Relaxed structures: Mg2ZnO3

In Mg2ZnO3, one Zn atom in 8 was replaced by Cd or Bi. All runs used one cell of 48 atoms, in which the atoms and the lattice relaxed.

Mg2ZnO3 (P4/mmm), relaxed in r2SCAN (VASP):
{"group": "P4/mmm", "cell": {"a": 2.988, "c": 12.67}, "sites": [["Mg", "1b", 0, 0, 0.5], ["Mg", "1c", 0.5, 0.5, 0], ["Mg", "2g", 0, 0, 0.1663], ["O", "1a", 0, 0, 0], ["O", "1d", 0.5, 0.5, 0.5], ["O", "2g", 0, 0, 0.3325], ["O", "2h", 0.5, 0.5, 0.1641], ["Zn", "2h", 0.5, 0.5, 0.3319]]}

Mg2ZnO3 (P4/mmm), relaxed in PBEsol (VASP):
{"group": "P4/mmm", "cell": {"a": 2.995, "c": 12.686}, "sites": [["Mg", "1a", 0, 0, 0], ["Mg", "1d", 0.5, 0.5, 0.5], ["Mg", "2h", 0.5, 0.5, 0.1669], ["O", "1b", 0, 0, 0.5], ["O", "1c", 0.5, 0.5, 0], ["O", "2g", 0, 0, 0.1646], ["O", "2h", 0.5, 0.5, 0.3328], ["Zn", "2g", 0, 0, 0.3323]]}

Cd substituting for Zn in Mg2ZnO3 (P4/mmm), 1 in 8, relaxed in r2SCAN (VASP):
{"group": "I4mm", "cell": {"a": 6.013, "c": 25.508}, "sites": [["Cd", "2a", 0, 0, 0.4163], ["Mg", "2a", 0, 0, 0.2488], ["Mg", "2a", 0, 0, 0.7489], ["Mg", "4b", 0, 0.5, 0.2493], ["Mg", "8c", 0.2474, 0.2474, 0.0017], ["Mg", "8c", 0.2477, 0.2477, 0.8316], ["Mg", "8c", 0.2499, 0.2499, 0.1668], ["O", "2a", 0, 0, 0.0026], ["O", "2a", 0, 0, 0.168], ["O", "2a", 0, 0, 0.3281], ["O", "2a", 0, 0, 0.5046], ["O", "2a", 0, 0, 0.6677], ["O", "2a", 0, 0, 0.8296], ["O", "4b", 0, 0.5, 0.0003], ["O", "4b", 0, 0.5, 0.1678], ["O", "4b", 0, 0.5, 0.3317], ["O", "8c", 0.2387, 0.2387, 0.9162], ["O", "8c", 0.2494, 0.2494, 0.0846], ["O", "8c", 0.2495, 0.2495, 0.7491], ["Zn", "2a", 0, 0, 0.085], ["Zn", "2a", 0, 0, 0.5852], ["Zn", "2a", 0, 0, 0.9159], ["Zn", "4b", 0, 0.5, 0.0846], ["Zn", "4b", 0, 0.5, 0.416]]}

Cd substituting for Zn in Mg2ZnO3 (P4/mmm), 1 in 8, relaxed in PBEsol (VASP):
{"group": "I4mm", "cell": {"a": 6.025, "c": 25.537}, "sites": [["Cd", "2a", 0, 0, 0.4164], ["Mg", "2a", 0, 0, 0.2488], ["Mg", "2a", 0, 0, 0.7489], ["Mg", "4b", 0, 0.5, 0.2493], ["Mg", "8c", 0.2476, 0.2476, 0.0016], ["Mg", "8c", 0.2477, 0.2477, 0.832], ["Mg", "8c", 0.2499, 0.2499, 0.1665], ["O", "2a", 0, 0, 0.0025], ["O", "2a", 0, 0, 0.1677], ["O", "2a", 0, 0, 0.3283], ["O", "2a", 0, 0, 0.5045], ["O", "2a", 0, 0, 0.6675], ["O", "2a", 0, 0, 0.8299], ["O", "4b", 0, 0.5, 0.0002], ["O", "4b", 0, 0.5, 0.1676], ["O", "4b", 0, 0.5, 0.332], ["O", "8c", 0.2388, 0.2388, 0.9164], ["O", "8c", 0.2494, 0.2494, 0.0844], ["O", "8c", 0.2496, 0.2496, 0.7491], ["Zn", "2a", 0, 0, 0.0849], ["Zn", "2a", 0, 0, 0.5852], ["Zn", "2a", 0, 0, 0.9161], ["Zn", "4b", 0, 0.5, 0.0845], ["Zn", "4b", 0, 0.5, 0.4162]]}

Bi substituting for Zn in Mg2ZnO3 (P4/mmm), 1 in 8, relaxed in r2SCAN (VASP):
{"group": "I4mm", "cell": {"a": 6.068, "c": 25.891}, "sites": [["Bi", "2a", 0, 0, 0.4166], ["Mg", "2a", 0, 0, 0.2477], ["Mg", "2a", 0, 0, 0.7472], ["Mg", "4b", 0, 0.5, 0.2483], ["Mg", "8c", 0.2432, 0.2432, 0.8287], ["Mg", "8c", 0.2439, 0.2439, 0.0055], ["Mg", "8c", 0.2497, 0.2497, 0.1671], ["O", "2a", 0, 0, 0.0041], ["O", "2a", 0, 0, 0.1685], ["O", "2a", 0, 0, 0.3267], ["O", "2a", 0, 0, 0.507], ["O", "2a", 0, 0, 0.6682], ["O", "2a", 0, 0, 0.8264], ["O", "4b", 0, 0.5, 0.0009], ["O", "4b", 0, 0.5, 0.1686], ["O", "4b", 0, 0.5, 0.3293], ["O", "8c", 0.2329, 0.2329, 0.9139], ["O", "8c", 0.2494, 0.2494, 0.0859], ["O", "8c", 0.2499, 0.2499, 0.2482], ["Zn", "2a", 0, 0, 0.0873], ["Zn", "2a", 0, 0, 0.5875], ["Zn", "2a", 0, 0, 0.9163], ["Zn", "4b", 0, 0.5, 0.0866], ["Zn", "4b", 0, 0.5, 0.4157]]}

Bi substituting for Zn in Mg2ZnO3 (P4/mmm), 1 in 8, relaxed in PBEsol (VASP):
{"group": "I4mm", "cell": {"a": 6.08, "c": 25.902}, "sites": [["Bi", "2a", 0, 0, 0.4167], ["Mg", "2a", 0, 0, 0.2477], ["Mg", "2a", 0, 0, 0.7474], ["Mg", "4b", 0, 0.5, 0.2483], ["Mg", "8c", 0.2433, 0.2433, 0.8292], ["Mg", "8c", 0.244, 0.244, 0.0052], ["Mg", "8c", 0.2498, 0.2498, 0.1667], ["O", "2a", 0, 0, 0.0039], ["O", "2a", 0, 0, 0.1681], ["O", "2a", 0, 0, 0.3269], ["O", "2a", 0, 0, 0.5066], ["O", "2a", 0, 0, 0.668], ["O", "2a", 0, 0, 0.8269], ["O", "4b", 0, 0.5, 0.0004], ["O", "4b", 0, 0.5, 0.1683], ["O", "4b", 0, 0.5, 0.3299], ["O", "8c", 0.2332, 0.2332, 0.9145], ["O", "8c", 0.2496, 0.2496, 0.0856], ["O", "8c", 0.2499, 0.2499, 0.2484], ["Zn", "2a", 0, 0, 0.087], ["Zn", "2a", 0, 0, 0.5872], ["Zn", "2a", 0, 0, 0.9168], ["Zn", "4b", 0, 0.5, 0.0863], ["Zn", "4b", 0, 0.5, 0.4159]]}
